Relaxed structures from a DFT study of Re on Ga's site in Ga2O3 (C2/m)

They can include metastable forms and reference structures, such as a clean host or a free molecule. Learned potentials proposed many of the starting structures, and made any amorphous part.

A periodic cell (Ga31O48Re, charge +4), relaxed in r2SCAN:
80
Lattice="7.5168 1.5199 -5.6385 -6.1282 7.5993 -0.0024 4.7396 7.5993 5.6432" pbc="T T T"
O 3.445 6.039 -5.355
Ga 5.126 3.033 -4.654
Ga 5.328 6.028 -4.683
O 7.705 2.904 -4.089
O 1.617 7.823 -4.086
Ga 2.274 5.971 -3.934
Re 2.69 9.19 -3.81
O 5.1 1.548 -3.46
O 4.972 4.538 -3.478
O 4.656 7.707 -3.498
O 4.51 10.386 -3.477
O 2.592 3.059 -2.286
O 2.582 6.099 -2.157
O 8.704 7.614 -2.169
O 2.57 12.195 -2.133
O 2.703 9.134 -2.02
Ga 5.426 4.579 -1.691
Ga -0.626 6.082 -1.68
Ga 5.308 7.606 -1.702
Ga -0.644 9.145 -1.664
Ga 5.29 10.618 -1.704
Ga 5.363 13.662 -1.667
O 6.332 9.122 -1.495
O 6.346 12.106 -1.499
O 0.309 4.541 -1.373
O 6.369 6.13 -1.435
O 0.348 7.626 -1.373
O 0.343 10.671 -1.407
Ga 2.218 1.552 -1.218
Ga 2.207 4.544 -1.077
Ga 8.233 9.121 -1.076
Ga 8.272 6.13 -1.017
Ga 2.171 7.518 -0.853
Ga 2.161 10.767 -0.843
O 4.087 4.555 -0.383
O -2.004 6.047 -0.389
O -2.027 9.108 -0.379
O 4.049 7.597 -0.316
O 10.219 9.12 -0.299
O 4.048 10.685 -0.318
O 4.072 13.748 -0.311
O -4.015 7.575 0.193
O 2.04 3.031 0.295
O 8.063 7.638 0.339
O 8.066 10.618 0.311
O 2.01 6.036 0.396
O 2.003 9.147 0.382
O 1.998 12.239 0.414
Ga -2.046 7.554 0.885
Ga -2.223 10.673 0.929
Ga 3.749 15.241 1
Ga 3.885 6.063 1.082
Ga 3.886 9.128 1.093
Ga 3.931 12.215 1.078
O 5.849 12.224 1.339
O -0.314 4.584 1.414
O 5.76 6.036 1.407
O -0.281 7.609 1.395
O 5.771 9.112 1.366
O -0.375 10.583 1.367
Ga 6.72 7.575 1.63
Ga 6.728 10.637 1.614
Ga 0.903 3.248 1.731
Ga 0.708 6.099 1.721
Ga 0.706 9.133 1.712
Ga 0.616 12.121 1.658
O 3.453 4.488 2.192
O 3.529 7.588 2.236
O 3.58 10.678 2.215
O 3.669 13.778 2.196
O 1.191 12.082 3.394
O 1.174 15.169 3.379
O 1.192 9.1 3.455
Ga 4.028 7.575 4.003
Ga 4.043 10.617 3.986
O 5.041 9.095 4.332
O -1.107 13.638 4.328
Ga 0.828 13.595 4.447
Ga 0.745 10.6 4.555
O 2.718 10.569 5.309

A periodic cell (Ga31O48Re, charge +2), relaxed in r2SCAN:
80
Lattice="7.5168 1.5199 -5.6385 -6.1282 7.5993 -0.0024 4.7396 7.5993 5.6432" pbc="T T T"
O 3.425 6.08 -5.319
Ga 5.317 3.019 -4.61
Ga 5.292 6.063 -4.626
O 7.344 2.911 -4.198
O 1.224 7.786 -4.203
Ga 8.22 4.573 -3.958
Ga 2.123 6.134 -3.966
Re 2.553 9.153 -3.847
O 5.002 4.546 -3.452
O 4.736 7.693 -3.478
O 4.947 1.543 -3.425
O 2.592 3.089 -2.255
O 2.553 6.127 -2.178
O 8.723 7.61 -2.179
O 2.543 12.178 -2.175
O 2.62 9.137 -2.063
Ga 5.423 4.58 -1.663
Ga -0.649 6.097 -1.666
Ga 5.362 7.615 -1.693
Ga -0.673 9.15 -1.671
Ga 5.361 10.627 -1.699
O 0.308 4.565 -1.364
O 6.395 6.123 -1.407
O 6.391 9.123 -1.45
O 0.322 10.666 -1.371
O 6.402 12.119 -1.449
O 0.324 7.636 -1.346
Ga 2.227 1.576 -1.184
Ga 2.21 4.57 -1.06
Ga 8.318 6.121 -1.025
Ga 8.311 9.123 -1.042
Ga 2.177 7.54 -0.881
Ga 2.174 10.754 -0.892
O 4.085 4.558 -0.356
O -2.023 6.081 -0.378
O -2.042 9.113 -0.374
O 4.073 7.611 -0.334
O 10.236 9.127 -0.335
O 4.073 10.67 -0.344
O 4.106 13.714 -0.326
O -4.062 7.586 0.22
O 2.009 3.035 0.328
O 8.159 7.621 0.346
O 8.163 10.64 0.335
O 2.034 6.055 0.396
O 2.027 9.146 0.384
O 2.02 12.215 0.404
Ga -2.071 7.589 0.944
Ga -2.266 10.636 1.022
Ga 3.932 15.258 1.036
Ga 3.927 6.071 1.076
Ga 3.936 9.138 1.073
Ga 3.951 12.207 1.069
O 5.862 12.225 1.348
O -0.328 4.569 1.403
O 5.819 6.072 1.385
O -0.263 7.588 1.399
O 5.838 9.144 1.361
O -0.359 10.589 1.376
Ga 6.811 7.606 1.625
Ga 6.819 10.68 1.619
Ga 0.716 6.053 1.711
Ga 0.714 9.124 1.705
Ga 0.632 12.126 1.658
O 3.54 4.535 2.207
O 3.579 7.605 2.218
O -2.817 8.996 2.161
O 3.597 10.674 2.205
O 3.657 13.751 2.204
O 1.2 12.096 3.403
O 1.173 15.191 3.397
O 1.209 9.109 3.452
Ga 4.057 7.591 3.992
Ga 4.047 10.643 3.982
Ga -2.104 12.142 3.98
O 5.052 9.122 4.288
O -1.082 13.653 4.287
Ga 0.841 13.615 4.469
Ga 0.799 10.607 4.598
O 2.729 10.617 5.305

A periodic cell (Ga31O48Re, charge +2, atomic moments summing to 2 μB), relaxed in r2SCAN:
80
Lattice="7.5168 1.5199 -5.6385 -6.1282 7.5993 -0.0024 4.7396 7.5993 5.6432" pbc="T T T"
O 3.429 6.065 -5.319
Ga 5.278 3.029 -4.618
Ga 5.295 6.065 -4.632
O 7.377 2.932 -4.186
O 1.266 7.784 -4.195
Ga 2.145 6.102 -3.96
Ga 8.249 4.626 -3.949
Re 2.514 9.184 -3.859
O 5.007 4.546 -3.453
O 4.717 7.69 -3.481
O 4.988 1.545 -3.433
O 2.59 3.069 -2.246
O 2.562 6.117 -2.179
O 8.717 7.615 -2.181
O 2.551 12.184 -2.172
O 2.636 9.135 -2.026
Ga 5.426 4.582 -1.661
Ga -0.64 6.091 -1.669
Ga 5.347 7.618 -1.697
Ga -0.663 9.152 -1.666
Ga 5.343 10.625 -1.703
O 6.379 9.125 -1.456
O 6.393 12.116 -1.454
O 0.314 4.557 -1.367
O 6.393 6.129 -1.417
O 0.326 10.671 -1.372
O 0.321 7.632 -1.343
Ga 2.232 1.545 -1.165
Ga 2.213 4.564 -1.061
Ga 8.312 6.122 -1.024
Ga 8.295 9.123 -1.046
Ga 2.185 7.556 -0.902
Ga 2.186 10.733 -0.905
O 4.085 4.559 -0.36
O -2.002 6.062 -0.376
O -2.022 9.128 -0.369
O 4.078 7.604 -0.323
O 10.24 9.128 -0.324
O 4.08 10.681 -0.328
O 4.106 13.724 -0.327
O -4.018 7.576 0.184
O 2.011 3.038 0.329
O 8.149 7.626 0.343
O 8.144 10.636 0.337
O 2.028 6.063 0.387
O 2.026 9.146 0.401
O 2.022 12.213 0.397
Ga -2.09 7.587 0.927
Ga -2.259 10.64 1.014
Ga 3.911 15.25 1.027
Ga 3.922 6.073 1.071
Ga 3.926 9.135 1.078
Ga 3.949 12.202 1.065
O -0.327 4.584 1.404
O 5.815 6.064 1.38
O -0.285 7.6 1.408
O 5.828 9.135 1.362
O -0.36 10.595 1.386
O 5.862 12.219 1.352
Ga 6.799 7.598 1.624
Ga 6.805 10.664 1.634
Ga 0.715 6.077 1.705
Ga 0.708 9.127 1.709
Ga 0.642 12.127 1.661
O 3.528 4.533 2.202
O 3.569 7.6 2.221
O -2.858 8.993 2.16
O 3.594 10.674 2.212
O 3.669 13.751 2.199
O 1.197 12.105 3.411
O 1.199 15.185 3.38
O 1.204 9.108 3.458
Ga 4.053 7.586 3.99
Ga 4.052 10.634 3.984
Ga -2.105 12.143 3.974
O 5.052 9.112 4.291
O -1.083 13.652 4.279
Ga 0.842 13.632 4.486
Ga 0.791 10.611 4.593
O 2.73 10.606 5.309

A periodic cell (Ga31O48Re), relaxed in r2SCAN:
80
Lattice="7.5168 1.5199 -5.6385 -6.1282 7.5993 -0.0024 4.7396 7.5993 5.6432" pbc="T T T"
O 3.424 6.071 -5.318
Ga 5.304 3.012 -4.594
Ga 5.297 6.055 -4.622
O 1.096 7.728 -4.315
O 7.187 2.931 -4.175
Ga 8.203 4.453 -3.967
Ga 2.104 6.221 -3.977
Re 2.507 9.137 -3.852
O 4.775 7.66 -3.479
O 4.874 1.524 -3.428
O 4.933 4.553 -3.444
O 2.572 3.05 -2.226
O 2.549 6.111 -2.184
O 8.694 7.601 -2.208
O 2.558 12.17 -2.185
O 2.655 9.149 -1.952
Ga 5.411 4.572 -1.673
Ga -0.64 6.091 -1.685
Ga 5.354 7.607 -1.698
Ga -0.66 9.15 -1.7
Ga 5.349 10.621 -1.694
O 0.313 4.556 -1.37
O 6.393 6.111 -1.421
O 0.321 7.629 -1.363
O 6.382 9.115 -1.435
O 6.39 12.12 -1.431
O 0.303 10.672 -1.343
Ga 2.236 1.511 -1.127
Ga 2.21 4.561 -1.061
Ga 8.301 9.115 -1.052
Ga 8.318 6.096 -1.049
Ga 2.205 7.584 -0.945
Ga 2.199 10.704 -0.941
O 4.082 4.56 -0.355
O -1.969 6.036 -0.377
O -1.991 9.142 -0.375
O 10.193 9.124 -0.362
O 4.104 7.588 -0.306
O 4.111 10.685 -0.296
O 4.086 13.694 -0.348
O -3.973 7.571 0.125
O 2.012 3.034 0.333
O 8.151 7.601 0.318
O 8.143 10.638 0.339
O 2.03 6.077 0.378
O 2.03 9.133 0.447
O 2.023 12.183 0.385
Ga -2.129 7.583 0.917
Ga -2.263 10.626 1.024
Ga 3.933 15.241 1.035
Ga 3.924 6.075 1.073
Ga 3.927 9.135 1.086
Ga 3.964 12.196 1.066
O -0.314 4.507 1.402
O 5.826 6.062 1.359
O -0.299 7.564 1.395
O 5.836 9.149 1.366
O -0.358 10.599 1.404
O 5.873 12.246 1.382
Ga 6.81 7.606 1.608
Ga 6.816 10.692 1.645
Ga 0.692 6.019 1.673
Ga 0.678 9.1 1.7
Ga 0.655 12.126 1.659
O 3.54 4.538 2.201
O 3.588 7.6 2.234
O -2.765 9.023 2.166
O 3.597 10.672 2.228
O 3.606 13.718 2.199
O 1.207 15.184 3.345
O 1.183 12.119 3.417
O 1.169 9.113 3.452
Ga 4.055 7.586 4.016
Ga 4.047 10.635 4.002
Ga -2.108 12.144 3.977
O -1.081 13.649 4.222
O 5.048 9.114 4.287
Ga 0.844 13.658 4.516
Ga 0.787 10.62 4.607
O 2.707 10.614 5.299

A periodic cell (Ga31O48Re, atomic moments summing to 2 μB), relaxed in r2SCAN:
80
Lattice="7.5168 1.5199 -5.6385 -6.1282 7.5993 -0.0024 4.7396 7.5993 5.6432" pbc="T T T"
O 3.42 6.06 -5.32
Ga 5.378 3.006 -4.595
Ga 5.285 6.055 -4.632
O 7.281 2.918 -4.207
O 1.166 7.746 -4.22
Ga 8.204 4.482 -3.96
Ga 2.116 6.197 -3.962
Re 2.669 9.137 -3.82
O 4.957 4.554 -3.451
O 4.721 7.707 -3.487
O 4.924 1.531 -3.429
O 2.582 3.053 -2.24
O 2.554 6.104 -2.165
O 8.704 7.613 -2.205
O 2.545 12.182 -2.173
O 2.476 9.142 -1.903
Ga 5.398 4.595 -1.67
Ga -0.659 6.073 -1.697
Ga 5.335 7.625 -1.7
Ga -0.642 9.155 -1.696
Ga 5.338 10.614 -1.699
O 0.312 4.555 -1.371
O 6.384 6.135 -1.427
O 6.378 9.118 -1.437
O 6.387 12.103 -1.434
O 0.272 7.605 -1.314
O 0.276 10.698 -1.324
Ga 2.237 1.505 -1.18
Ga 2.206 4.551 -1.06
Ga 8.324 6.113 -1.044
Ga 8.314 9.113 -1.031
Ga 2.159 7.571 -0.914
Ga 2.16 10.711 -0.919
O 4.074 4.567 -0.352
O -1.99 6.024 -0.385
O 10.23 9.119 -0.354
O -1.996 9.15 -0.385
O 4.081 7.596 -0.313
O 4.084 10.678 -0.316
O 4.105 13.695 -0.345
O -3.991 7.583 0.046
O 2.007 3.045 0.328
O 8.171 7.608 0.316
O 2.016 6.074 0.393
O 8.17 10.628 0.35
O 2.013 12.194 0.39
O 2.019 9.134 0.495
Ga -2.124 7.586 0.863
Ga -2.277 10.626 1.01
Ga 4 15.251 1.047
Ga 3.915 6.076 1.071
Ga 3.912 9.132 1.095
Ga 3.966 12.194 1.051
O 5.821 6.055 1.35
O 5.833 9.148 1.344
O -0.333 4.527 1.409
O -0.322 7.571 1.421
O -0.379 10.592 1.42
O 5.876 12.235 1.376
Ga 6.807 7.6 1.572
Ga 6.826 10.68 1.632
Ga 0.682 6.035 1.685
Ga 0.667 9.102 1.729
Ga 0.649 12.118 1.658
O 3.537 4.531 2.2
O 3.596 7.591 2.238
O -2.819 8.982 2.16
O 3.599 10.68 2.219
O 3.616 13.719 2.184
O 1.231 15.173 3.3
O 1.178 12.103 3.414
O 1.175 9.107 3.473
Ga 4.072 7.583 4.015
Ga 4.053 10.634 3.99
Ga -2.102 12.131 3.971
O 5.059 9.117 4.242
O -1.08 13.637 4.233
Ga 0.838 13.657 4.48
Ga 0.791 10.612 4.623
O 2.726 10.613 5.295

A periodic cell (Ga31O48Re, charge -2, atomic moments summing to 1.8 μB), relaxed in r2SCAN:
80
Lattice="7.5168 1.5199 -5.6385 -6.1282 7.5993 -0.0024 4.7396 7.5993 5.6432" pbc="T T T"
O 3.389 6.057 -5.273
Ga 5.348 6.003 -4.659
Ga 5.32 2.993 -4.577
O 7.216 2.902 -4.161
O 1.074 7.702 -4.155
Ga 8.225 4.443 -3.977
Ga 2.046 6.142 -3.975
O 4.939 4.529 -3.459
O 5.216 7.472 -3.534
O 4.862 1.5 -3.439
Re 2.317 9.105 -3.205
O 3.924 9.103 -2.349
O 2.514 3.026 -2.196
O 2.574 6.021 -2.214
O 8.641 7.605 -2.219
O 2.562 12.218 -2.208
Ga 5.357 4.626 -1.68
Ga -0.784 6.036 -1.713
Ga 5.308 7.676 -1.702
Ga -0.707 9.123 -1.698
Ga 5.311 10.585 -1.711
O 0.259 4.545 -1.423
O 6.352 6.134 -1.364
O 6.353 12.124 -1.358
O 0.155 7.545 -1.32
O 6.404 9.131 -1.335
O 0.158 10.699 -1.309
Ga 2.098 7.626 -1.107
Ga 2.099 10.606 -1.123
Ga 2.204 1.484 -0.996
Ga 2.153 4.549 -1.034
Ga 8.267 6.103 -1.046
Ga 8.284 9.123 -1.048
O 4.045 4.595 -0.354
O -2.062 6.008 -0.395
O -2.035 9.141 -0.401
O 10.178 9.115 -0.353
O 4.073 13.717 -0.361
O 4.048 7.567 -0.288
O 4.048 10.688 -0.312
O 2.031 3.022 0.348
O 1.975 6.081 0.339
O 1.998 12.19 0.323
O -4.059 7.587 0.384
O 8.135 7.61 0.358
O 1.993 9.123 0.38
O 8.141 10.647 0.373
Ga -2.217 7.596 1.04
Ga 3.866 9.128 1.039
Ga -2.153 10.702 0.968
Ga 3.893 12.156 1.001
Ga 3.928 15.208 1.041
Ga 3.873 6.123 1.055
O -0.248 4.45 1.296
O 5.803 6.102 1.401
O -0.301 7.595 1.362
O 5.785 9.151 1.398
O -0.256 10.703 1.37
O 5.798 12.199 1.388
Ga 0.627 6.032 1.645
Ga 6.793 7.631 1.663
Ga 0.647 9.135 1.677
Ga 6.796 10.673 1.67
Ga 0.72 12.212 1.68
O -2.346 9.242 2.101
O 3.551 4.592 2.189
O 3.51 10.651 2.209
O 3.503 13.667 2.162
O 3.541 7.621 2.256
O 1.134 9.13 3.448
O 1.125 15.188 3.434
O 1.13 12.169 3.469
Ga 4.038 7.59 4.027
Ga 4.017 10.614 3.964
Ga -2.12 12.138 3.959
O 5.017 9.116 4.313
O -1.127 13.655 4.31
Ga 0.747 10.635 4.608
Ga 0.779 13.703 4.67
O 2.685 10.591 5.275

A periodic cell (Ga31O48Re, charge -4), relaxed in r2SCAN:
80
Lattice="7.5168 1.5199 -5.6385 -6.1282 7.5993 -0.0024 4.7396 7.5993 5.6432" pbc="T T T"
O 3.374 6.05 -5.256
Ga 5.37 5.978 -4.672
Ga 5.249 2.988 -4.604
O 7.114 2.896 -4.311
O 1.012 7.692 -4.249
Ga 8.261 4.293 -3.938
Ga 2.048 6.21 -3.94
O 5.305 7.443 -3.558
O 4.902 4.523 -3.465
O 4.832 1.493 -3.445
Re 2.302 9.124 -3.198
O 4.041 9.092 -2.414
O 2.492 3.053 -2.195
O 2.579 5.997 -2.19
O 8.611 7.591 -2.224
O 2.572 12.27 -2.18
Ga 0.019 9.131 -2.114
Ga 5.325 4.622 -1.688
Ga -0.819 6.073 -1.702
Ga 5.27 7.685 -1.729
Ga 5.281 10.566 -1.707
O 0.232 4.567 -1.41
O 6.312 6.14 -1.352
O 6.391 9.123 -1.301
O 6.322 12.121 -1.311
O 0.164 7.492 -1.21
Ga 2.126 10.614 -1.157
O 0.155 10.771 -1.207
Ga 2.125 7.645 -1.127
Ga 8.264 9.123 -1.093
Ga 2.304 1.495 -1
Ga 2.12 4.552 -0.994
Ga 8.224 6.11 -1.033
O 4.029 4.608 -0.351
O -2.094 5.98 -0.4
O -2.019 9.112 -0.366
O 10.128 9.113 -0.41
O 4.052 13.722 -0.364
O 4.038 7.571 -0.273
O 4.044 10.69 -0.287
O 2.026 3.021 0.346
O 1.968 6.056 0.382
O -4.081 7.558 0.439
O 8.102 7.614 0.36
O 2.001 9.128 0.432
O 8.104 10.656 0.368
O 2.007 12.225 0.36
Ga -2.115 10.658 0.885
Ga 3.889 12.174 1.013
Ga 3.884 15.215 1.014
Ga 3.854 6.115 1.066
Ga -2.217 7.651 1.051
Ga 3.849 9.131 1.061
O -0.227 4.348 1.304
O 5.796 6.117 1.404
O -0.305 7.57 1.422
O 5.777 9.172 1.409
O -0.247 10.722 1.407
O 5.79 12.243 1.415
Ga 0.578 5.97 1.642
Ga 6.776 7.648 1.681
Ga 0.617 9.129 1.656
Ga 6.776 10.709 1.682
Ga 0.717 12.229 1.689
O -2.287 9.295 2.13
O 3.571 4.577 2.175
O 3.527 10.664 2.234
O 3.477 13.681 2.172
O 3.558 7.621 2.276
O 1.098 9.145 3.44
O 1.096 12.176 3.481
O 1.089 15.167 3.453
Ga -2.149 12.122 3.947
Ga 4.04 10.612 3.991
Ga 4.057 7.597 4.052
O 5.057 9.115 4.29
O -1.144 13.639 4.301
Ga 0.712 10.644 4.603
Ga 0.753 13.697 4.713
O 2.653 10.594 5.247

A periodic cell (Ga31O48Re, charge -3, atomic moments summing to 0.9 μB), relaxed in r2SCAN:
80
Lattice="7.5168 1.5199 -5.6385 -6.1282 7.5993 -0.0024 4.7396 7.5993 5.6432" pbc="T T T"
O 3.387 6.077 -5.263
Ga 5.378 5.98 -4.667
Ga 5.272 2.987 -4.582
O 7.124 2.864 -4.219
O 1.015 7.727 -4.182
Ga 8.25 4.297 -3.937
Ga 2.056 6.23 -3.941
O 4.9 4.532 -3.462
O 5.31 7.448 -3.547
O 4.795 1.495 -3.436
Re 2.375 9.121 -3.222
O 4.021 9.099 -2.41
O 2.5 3.038 -2.184
O 2.574 6.005 -2.186
O 8.62 7.596 -2.221
O 2.572 12.244 -2.183
Ga 5.341 4.631 -1.692
Ga -0.784 6.034 -1.722
Ga 5.299 7.68 -1.711
Ga -0.672 9.124 -1.728
Ga 5.304 10.574 -1.72
O 0.253 4.545 -1.408
O 6.333 6.133 -1.35
O 0.159 7.534 -1.331
O 6.406 9.127 -1.319
O 0.156 10.715 -1.325
O 6.336 12.126 -1.346
Ga 2.108 7.682 -1.165
Ga 2.111 10.568 -1.183
Ga 8.274 9.121 -1.065
Ga 2.226 1.49 -0.994
Ga 2.143 4.555 -1
Ga 8.252 6.099 -1.038
O -2.056 6 -0.401
O -2.009 9.136 -0.42
O 10.138 9.115 -0.379
O 4.062 13.722 -0.359
O 4.05 4.596 -0.347
O 4.049 7.579 -0.282
O 4.06 10.682 -0.307
O 2.004 12.197 0.333
O 2.049 2.996 0.361
O 1.976 6.061 0.361
O -4.032 7.589 0.395
O 8.117 7.609 0.36
O 1.998 9.127 0.414
O 8.116 10.663 0.375
Ga -2.187 7.593 1.045
Ga 3.859 9.134 1.045
Ga -2.136 10.707 0.957
Ga 3.897 12.163 0.995
Ga 3.902 15.212 1.041
Ga 3.863 6.132 1.057
O -0.218 4.354 1.303
O -0.273 7.568 1.346
O 5.8 6.114 1.409
O 5.783 9.176 1.413
O -0.238 10.715 1.353
O 5.802 12.254 1.406
Ga 0.609 5.968 1.644
Ga 6.781 7.65 1.669
Ga 0.636 9.129 1.675
Ga 6.78 10.716 1.683
Ga 0.727 12.225 1.676
O -2.249 9.249 2.089
O 3.569 4.593 2.193
O 3.526 10.662 2.219
O 3.472 13.663 2.165
O 3.552 7.626 2.269
O 1.11 15.187 3.442
O 1.106 9.14 3.45
O 1.108 12.174 3.473
Ga 4.035 7.594 4.046
Ga 4.02 10.612 3.977
Ga -2.129 12.143 3.968
O 5.024 9.115 4.318
O -1.13 13.659 4.319
Ga 0.723 10.647 4.615
Ga 0.781 13.702 4.683
O 2.66 10.597 5.257

A periodic cell (Ga31O48Re, charge -1, atomic moments summing to 0.9 μB), relaxed in r2SCAN:
80
Lattice="7.5168 1.5199 -5.6385 -6.1282 7.5993 -0.0024 4.7396 7.5993 5.6432" pbc="T T T"
O 3.397 6.075 -5.263
Ga 5.293 3 -4.591
Ga 5.342 6.022 -4.639
O 7.212 2.879 -4.152
O 1.071 7.728 -4.155
Ga 8.215 4.45 -3.975
Ga 2.041 6.142 -3.982
O 4.951 4.53 -3.457
O 5.217 7.508 -3.501
O 4.855 1.507 -3.44
Re 2.32 9.104 -3.271
O 3.819 9.088 -2.416
O 2.516 3.031 -2.192
O 2.551 6.04 -2.215
O 8.637 7.597 -2.212
O 2.552 12.192 -2.205
Ga 5.352 4.6 -1.674
Ga -0.783 6.036 -1.712
Ga 5.375 7.628 -1.673
Ga -0.746 9.118 -1.688
Ga 5.376 10.628 -1.685
O 0.257 4.546 -1.418
O 6.372 6.091 -1.349
O 0.156 7.555 -1.34
O 6.396 9.129 -1.337
O 0.161 10.673 -1.317
O 6.378 12.16 -1.349
Ga 2.081 7.599 -1.074
Ga 8.287 9.124 -1.052
Ga 2.089 10.626 -1.086
Ga 2.185 1.495 -0.996
Ga 2.152 4.549 -1.036
Ga 8.282 6.091 -1.041
O 4.041 4.586 -0.351
O -2.057 6.025 -0.382
O -2.05 9.136 -0.38
O 10.174 9.117 -0.354
O 4.07 13.712 -0.358
O 4.053 7.579 -0.327
O 4.055 10.67 -0.347
O 1.982 6.079 0.341
O 2.004 12.177 0.335
O 2.026 3.016 0.36
O -4.048 7.587 0.378
O 8.125 7.607 0.354
O 2.001 9.123 0.355
O 8.131 10.651 0.365
Ga 3.881 6.114 1.046
Ga -2.177 7.595 1.007
Ga 3.883 9.126 1.025
Ga -2.168 10.686 0.996
Ga 3.896 12.155 1.004
Ga 3.9 15.215 1.035
O -0.258 4.457 1.308
O -0.275 7.597 1.35
O 5.803 6.105 1.4
O 5.792 9.151 1.397
O -0.266 10.696 1.371
O 5.798 12.2 1.379
Ga 0.637 6.03 1.651
Ga 6.796 7.632 1.673
Ga 0.664 9.138 1.67
Ga 6.798 10.674 1.676
Ga 0.709 12.209 1.682
O -2.35 9.203 2.135
O 3.546 4.586 2.193
O 3.546 7.62 2.234
O 3.52 10.646 2.195
O 3.516 13.675 2.16
O 1.134 9.132 3.446
O 1.126 15.196 3.445
O 1.145 12.177 3.466
Ga 4.031 7.595 4.011
Ga 4.011 10.619 3.958
Ga -2.122 12.157 3.96
O 5.003 9.12 4.325
O -1.131 13.666 4.321
Ga 0.767 10.646 4.607
Ga 0.779 13.701 4.661
O 2.686 10.601 5.281

A periodic cell (Ga31O48Re, charge -1, atomic moments summing to 2.8 μB), relaxed in r2SCAN:
80
Lattice="7.5168 1.5199 -5.6385 -6.1282 7.5993 -0.0024 4.7396 7.5993 5.6432" pbc="T T T"
O 3.406 6.103 -5.269
Ga 5.339 6.042 -4.654
Ga 5.272 3.03 -4.59
O 7.172 2.997 -4.348
O 1.055 7.725 -4.22
Ga 8.206 4.486 -3.998
Ga 2.068 6.166 -3.961
O 4.928 4.562 -3.453
O 5.25 7.545 -3.537
Re 2.247 9.174 -3.459
O 4.88 1.529 -3.419
O 2.552 3.036 -2.201
O 2.566 6.041 -2.181
O 8.618 7.62 -2.207
O 2.54 12.282 -2.232
O 3.456 8.594 -2.147
Ga 5.344 4.62 -1.664
Ga -0.678 6.098 -1.703
Ga 5.262 7.653 -1.692
Ga -0.668 9.139 -1.677
Ga 5.376 10.636 -1.673
Ga 5.392 13.68 -1.637
O 0.291 4.557 -1.426
O 6.331 6.135 -1.363
O 0.36 7.611 -1.415
O 6.36 9.121 -1.363
O 6.38 12.154 -1.358
O 0.187 10.714 -1.3
Ga 2.142 10.657 -1.2
Ga 8.264 9.133 -1.056
Ga 2.203 1.5 -1.029
Ga 2.18 4.528 -1.018
Ga 8.24 6.122 -1.034
Ga 2.262 7.511 -0.92
O -2.018 6.064 -0.432
O -2.011 9.116 -0.375
O 4.047 10.671 -0.364
O 4.051 4.558 -0.319
O 10.147 9.124 -0.346
O 4.052 13.72 -0.346
O 4.143 7.491 -0.152
O 2.04 3.005 0.346
O -4.044 7.585 0.345
O 2.043 9.095 0.3
O 2 12.184 0.329
O 1.999 6.039 0.401
O 8.109 7.619 0.36
O 8.122 10.661 0.356
Ga -2.182 7.586 0.988
Ga -2.195 10.632 1.027
Ga 3.886 12.176 1.007
Ga 3.876 15.231 1.046
Ga 3.907 6.067 1.145
Ga 3.905 9.115 1.067
O -0.267 4.484 1.266
O -0.269 7.622 1.299
O 5.819 6.069 1.448
O 5.804 9.167 1.394
O -0.296 10.635 1.405
O 5.808 12.227 1.382
Ga 0.722 9.121 1.64
Ga 0.601 6.043 1.671
Ga 6.772 7.623 1.665
Ga 6.799 10.696 1.679
Ga 0.704 12.16 1.666
O 3.555 4.532 2.23
O -2.578 9.116 2.181
O 3.518 10.657 2.19
O 3.542 13.698 2.185
O 3.525 7.616 2.289
O 1.128 9.128 3.431
O 1.136 15.203 3.427
O 1.141 12.159 3.45
Ga 4.012 10.645 3.963
Ga 4.029 7.612 4.057
O 5.026 9.141 4.257
O -1.123 13.673 4.311
Ga 0.769 10.648 4.594
Ga 0.802 13.695 4.613
O 2.666 10.633 5.259

A periodic cell (Ga31O48Re, charge +1, atomic moments summing to 1 μB), relaxed in r2SCAN:
80
Lattice="7.5168 1.5199 -5.6385 -6.1282 7.5993 -0.0024 4.7396 7.5993 5.6432" pbc="T T T"
O 3.427 6.081 -5.314
Ga 5.328 3.021 -4.603
Ga 5.298 6.065 -4.623
O 7.286 2.93 -4.215
O 1.167 7.761 -4.223
Ga 8.212 4.531 -3.961
Ga 2.112 6.171 -3.971
Re 2.542 9.158 -3.845
O 4.752 7.687 -3.475
O 4.924 1.543 -3.424
O 4.984 4.553 -3.447
O 2.587 3.071 -2.236
O 2.557 6.121 -2.181
O 8.718 7.609 -2.19
O 2.555 12.178 -2.179
O 2.623 9.139 -2.001
Ga 5.427 4.582 -1.665
Ga -0.641 6.095 -1.675
Ga 5.364 7.616 -1.693
Ga -0.66 9.155 -1.68
Ga 5.367 10.628 -1.695
O 0.317 4.564 -1.364
O 6.403 6.124 -1.414
O 6.395 9.122 -1.438
O 0.323 10.673 -1.36
O 6.404 12.123 -1.438
O 0.318 7.633 -1.338
Ga 2.237 1.543 -1.149
Ga 2.217 4.567 -1.058
Ga 8.326 6.114 -1.032
Ga 8.316 9.122 -1.042
Ga 2.191 7.563 -0.912
Ga 2.197 10.726 -0.92
O 4.092 4.564 -0.355
O -1.991 6.061 -0.374
O -2.007 9.137 -0.369
O 4.093 7.603 -0.32
O 10.226 9.128 -0.345
O 4.097 10.679 -0.324
O 4.108 13.709 -0.334
O -4.004 7.588 0.169
O 2.017 3.039 0.337
O 8.167 7.616 0.338
O 8.164 10.645 0.341
O 2.038 6.068 0.388
O 2.037 9.144 0.417
O 2.03 12.202 0.393
Ga -2.094 7.593 0.93
Ga -2.254 10.638 1.025
Ga 3.951 15.255 1.044
Ga 3.933 6.078 1.074
Ga 3.938 9.137 1.083
Ga 3.961 12.203 1.064
O -0.319 4.553 1.404
O 5.831 6.071 1.372
O -0.278 7.584 1.408
O 5.845 9.148 1.362
O -0.349 10.6 1.393
O 5.87 12.231 1.364
Ga 6.82 7.609 1.619
Ga 6.826 10.686 1.636
Ga 0.712 6.046 1.696
Ga 0.705 9.118 1.706
Ga 0.656 12.132 1.661
O 3.549 4.542 2.205
O 3.591 7.604 2.227
O -2.793 9.012 2.167
O 3.603 10.677 2.215
O 3.638 13.736 2.202
O 1.195 12.114 3.415
O 1.201 15.189 3.375
O 1.198 9.114 3.456
Ga 4.064 7.593 4.005
Ga 4.054 10.643 3.99
Ga -2.098 12.146 3.979
O 5.058 9.123 4.277
O -1.076 13.655 4.267
Ga 0.848 13.644 4.502
Ga 0.801 10.617 4.603
O 2.726 10.622 5.301
